Relaxed structures: NbCuIn2

In NbCuIn2, every Cu atom was replaced by Zn, Ag or Au. Each began in the structure of NbCuIn2, and the atoms and the lattice relaxed within its symmetry.

NbCuIn2 (P4/mmm), relaxed in LDA (Quantum ESPRESSO):
{"group": "P4/mmm", "cell": {"a": 4.158, "c": 3.941}, "sites": [["Cu", "1c", 0.5, 0.5, 0], ["In", "2e", 0, 0.5, 0.5], ["Nb", "1a", 0, 0, 0]]}

NbCuIn2 (P4/mmm), relaxed in OFR2 (VASP):
{"group": "P4/mmm", "cell": {"a": 4.209, "c": 3.984}, "sites": [["Cu", "1c", 0.5, 0.5, 0], ["In", "2e", 0, 0.5, 0.5], ["Nb", "1a", 0, 0, 0]]}

NbZnIn2 (P4/mmm), relaxed in PBEsol (our DFT code):
{"group": "P4/mmm", "cell": {"a": 4.208, "c": 4.147}, "sites": [["In", "2e", 0, 0.5, 0.5], ["Nb", "1a", 0, 0, 0], ["Zn", "1c", 0.5, 0.5, 0]]}

NbZnIn2 (P4/mmm), relaxed in LDA (Quantum ESPRESSO):
{"group": "P4/mmm", "cell": {"a": 4.147, "c": 4.135}, "sites": [["In", "2e", 0, 0.5, 0.5], ["Nb", "1a", 0, 0, 0], ["Zn", "1c", 0.5, 0.5, 0]]}

NbZnIn2 (P4/mmm), relaxed in r2SCAN+SOC (our DFT code):
{"group": "P4/mmm", "cell": {"a": 4.243, "c": 4.168}, "sites": [["In", "2e", 0, 0.5, 0.5], ["Nb", "1a", 0, 0, 0], ["Zn", "1c", 0.5, 0.5, 0]]}

NbZnIn2 (P4/mmm), relaxed in HSE06 (our DFT code):
{"group": "P4/mmm", "cell": {"a": 4.247, "c": 4.176}, "sites": [["In", "2e", 0, 0.5, 0.5], ["Nb", "1a", 0, 0, 0], ["Zn", "1c", 0.5, 0.5, 0]]}

NbAgIn2 (P4/mmm), relaxed in LDA (Quantum ESPRESSO):
{"group": "P4/mmm", "cell": {"a": 4.291, "c": 3.97}, "sites": [["Ag", "1c", 0.5, 0.5, 0], ["In", "2e", 0, 0.5, 0.5], ["Nb", "1a", 0, 0, 0]]}

NbAgIn2 (P4/mmm), relaxed in r2SCAN+SOC (our DFT code):
{"group": "P4/mmm", "cell": {"a": 4.374, "c": 4.042}, "sites": [["Ag", "1c", 0.5, 0.5, 0], ["In", "2e", 0, 0.5, 0.5], ["Nb", "1a", 0, 0, 0]]}

NbAgIn2 (P4/mmm), relaxed in HSE06 (our DFT code):
{"group": "P4/mmm", "cell": {"a": 4.365, "c": 4.055}, "sites": [["Ag", "1c", 0.5, 0.5, 0], ["In", "2e", 0, 0.5, 0.5], ["Nb", "1a", 0, 0, 0]]}

NbAuIn2 (P4/mmm), relaxed in PBEsol (our DFT code):
{"group": "P4/mmm", "cell": {"a": 4.335, "c": 4.015}, "sites": [["Au", "1c", 0.5, 0.5, 0], ["In", "2e", 0, 0.5, 0.5], ["Nb", "1a", 0, 0, 0]]}

NbAuIn2 (P4/mmm), relaxed in LDA (Quantum ESPRESSO):
{"group": "P4/mmm", "cell": {"a": 4.296, "c": 3.969}, "sites": [["Au", "1c", 0.5, 0.5, 0], ["In", "2e", 0, 0.5, 0.5], ["Nb", "1a", 0, 0, 0]]}

NbAuIn2 (P4/mmm), relaxed in OFR2 (VASP):
{"group": "P4/mmm", "cell": {"a": 4.34, "c": 4.02}, "sites": [["Au", "1c", 0.5, 0.5, 0], ["In", "2e", 0, 0.5, 0.5], ["Nb", "1a", 0, 0, 0]]}

NbAuIn2 (P4/mmm), relaxed in r2SCAN+SOC (our DFT code):
{"group": "P4/mmm", "cell": {"a": 4.359, "c": 4.046}, "sites": [["Au", "1c", 0.5, 0.5, 0], ["In", "2e", 0, 0.5, 0.5], ["Nb", "1a", 0, 0, 0]]}

NbAuIn2 (P4/mmm), relaxed in HSE06 (our DFT code):
{"group": "P4/mmm", "cell": {"a": 4.354, "c": 4.054}, "sites": [["Au", "1c", 0.5, 0.5, 0], ["In", "2e", 0, 0.5, 0.5], ["Nb", "1a", 0, 0, 0]]}

NbAuIn2 (P4/mmm), held on the lattice of NbCuIn2, relaxed in r2SCAN (our DFT code):
{"group": "P4/mmm", "cell": {"a": 4.236, "c": 4.01}, "sites": [["Au", "1c", 0.5, 0.5, 0], ["In", "2e", 0, 0.5, 0.5], ["Nb", "1a", 0, 0, 0]]}

NbAuIn2 (P4/mmm), held on the lattice of NbCuIn2, relaxed in PBEsol (our DFT code):
{"group": "P4/mmm", "cell": {"a": 4.204, "c": 3.981}, "sites": [["Au", "1c", 0.5, 0.5, 0], ["In", "2e", 0, 0.5, 0.5], ["Nb", "1a", 0, 0, 0]]}

NbAuIn2 (P4/mmm), held on the lattice of NbCuIn2, relaxed in LDA (Quantum ESPRESSO):
{"group": "P4/mmm", "cell": {"a": 4.159, "c": 3.941}, "sites": [["Au", "1c", 0.5, 0.5, 0], ["In", "2e", 0, 0.5, 0.5], ["Nb", "1a", 0, 0, 0]]}

NbAuIn2 (P4/mmm), held on the lattice of NbCuIn2, relaxed in r2SCAN+SOC (our DFT code):
{"group": "P4/mmm", "cell": {"a": 4.235, "c": 4.009}, "sites": [["Au", "1c", 0.5, 0.5, 0], ["In", "2e", 0, 0.5, 0.5], ["Nb", "1a", 0, 0, 0]]}

NbAuIn2 (P4/mmm), held on the lattice of NbCuIn2, relaxed in HSE06 (our DFT code):
{"group": "P4/mmm", "cell": {"a": 4.245, "c": 4.004}, "sites": [["Au", "1c", 0.5, 0.5, 0], ["In", "2e", 0, 0.5, 0.5], ["Nb", "1a", 0, 0, 0]]}
